Relaxed structures: Ti2ZnN

In Ti2ZnN, one N atom in 8 was replaced by B, S or As. All runs used one cell of 32 atoms, in which the atoms and the lattice relaxed.

B substituting for N in Ti2ZnN (P63/mmc), 1 in 8, relaxed in r2SCAN:
{"group": "P-3m1", "cell": {"a": 6.034, "c": 13.401}, "sites": [["B", "1a", 0, 0, 0], ["N", "1b", 0, 0, 0.5], ["N", "3e", 0, 0.5, 0], ["N", "3f", 0, 0.5, 0.5], ["Ti", "2d", "1/3", "2/3", 0.0829], ["Ti", "2d", "1/3", "2/3", 0.4173], ["Ti", "6i", 0.1664, 0.3328, 0.584], ["Ti", "6i", 0.1705, 0.3411, 0.9136], ["Zn", "2d", "1/3", "2/3", 0.747], ["Zn", "6i", 0.1699, 0.3397, 0.251]]}

B substituting for N in Ti2ZnN (P63/mmc), 1 in 8, relaxed in PBEsol:
{"group": "P-3m1", "cell": {"a": 5.996, "c": 13.312}, "sites": [["B", "1a", 0, 0, 0], ["N", "1b", 0, 0, 0.5], ["N", "3e", 0, 0.5, 0], ["N", "3f", 0, 0.5, 0.5], ["Ti", "2d", "1/3", "2/3", 0.0825], ["Ti", "2d", "1/3", "2/3", 0.4175], ["Ti", "6i", 0.1664, 0.3328, 0.5837], ["Ti", "6i", 0.1709, 0.3419, 0.9136], ["Zn", "2d", "1/3", "2/3", 0.7468], ["Zn", "6i", 0.1695, 0.3391, 0.251]]}

S substituting for N in Ti2ZnN (P63/mmc), 1 in 8, relaxed in r2SCAN:
{"group": "P-3m1", "cell": {"a": 6.083, "c": 13.382}, "sites": [["N", "1b", 0, 0, 0.5], ["N", "3e", 0, 0.5, 0], ["N", "3f", 0, 0.5, 0.5], ["S", "1a", 0, 0, 0], ["Ti", "2d", "1/3", "2/3", 0.0839], ["Ti", "2d", "1/3", "2/3", 0.4177], ["Ti", "6i", 0.1661, 0.3321, 0.5838], ["Ti", "6i", 0.1796, 0.3592, 0.9088], ["Zn", "2d", "1/3", "2/3", 0.7426], ["Zn", "6i", 0.1694, 0.3388, 0.2518]]}

S substituting for N in Ti2ZnN (P63/mmc), 1 in 8, relaxed in PBEsol:
{"group": "P-3m1", "cell": {"a": 6.044, "c": 13.287}, "sites": [["N", "1b", 0, 0, 0.5], ["N", "3e", 0, 0.5, 0], ["N", "3f", 0, 0.5, 0.5], ["S", "1a", 0, 0, 0], ["Ti", "2d", "1/3", "2/3", 0.0838], ["Ti", "2d", "1/3", "2/3", 0.4177], ["Ti", "6i", 0.1661, 0.3323, 0.5834], ["Ti", "6i", 0.1796, 0.3591, 0.9091], ["Zn", "2d", "1/3", "2/3", 0.7426], ["Zn", "6i", 0.1686, 0.3372, 0.2518]]}

As substituting for N in Ti2ZnN (P63/mmc), 1 in 8, relaxed in r2SCAN:
{"group": "P-3m1", "cell": {"a": 6.126, "c": 13.406}, "sites": [["As", "1a", 0, 0, 0], ["N", "1b", 0, 0, 0.5], ["N", "3e", 0, 0.5, 0], ["N", "3f", 0, 0.5, 0.5], ["Ti", "2d", "1/3", "2/3", 0.0823], ["Ti", "2d", "1/3", "2/3", 0.4188], ["Ti", "6i", 0.1659, 0.3319, 0.5832], ["Ti", "6i", 0.1842, 0.3683, 0.9064], ["Zn", "2d", "1/3", "2/3", 0.7394], ["Zn", "6i", 0.1709, 0.3417, 0.2523]]}

As substituting for N in Ti2ZnN (P63/mmc), 1 in 8, relaxed in PBEsol:
{"group": "P-3m1", "cell": {"a": 6.085, "c": 13.32}, "sites": [["As", "1a", 0, 0, 0], ["N", "1b", 0, 0, 0.5], ["N", "3e", 0, 0.5, 0], ["N", "3f", 0, 0.5, 0.5], ["Ti", "2d", "1/3", "2/3", 0.0821], ["Ti", "2d", "1/3", "2/3", 0.4188], ["Ti", "6i", 0.166, 0.3321, 0.5827], ["Ti", "6i", 0.1844, 0.3688, 0.9066], ["Zn", "2d", "1/3", "2/3", 0.7393], ["Zn", "6i", 0.1701, 0.3403, 0.2524]]}
